Relaxed structures: Mg2Pr

The amount of Ca in Mg2Pr was varied, by putting it in place of one Pr atom in cells of 48, 24 and 12 atoms. In each cell the atoms and the lattice relaxed.

Ca substituting for Pr in Mg2Pr (Fd-3m), 12.5% Ca, spin-polarized, relaxed in PBE:
{"group": "P-43m", "cell": {"a": 8.745}, "sites": [["Ca", "1a", 0, 0, 0], ["Mg", "4e", 0.375, 0.375, 0.375], ["Mg", "12i", 0.1249, 0.1249, 0.3757], ["Pr", "3c", 0, 0.5, 0.5], ["Pr", "4e", 0.2547, 0.2547, 0.7453]]}
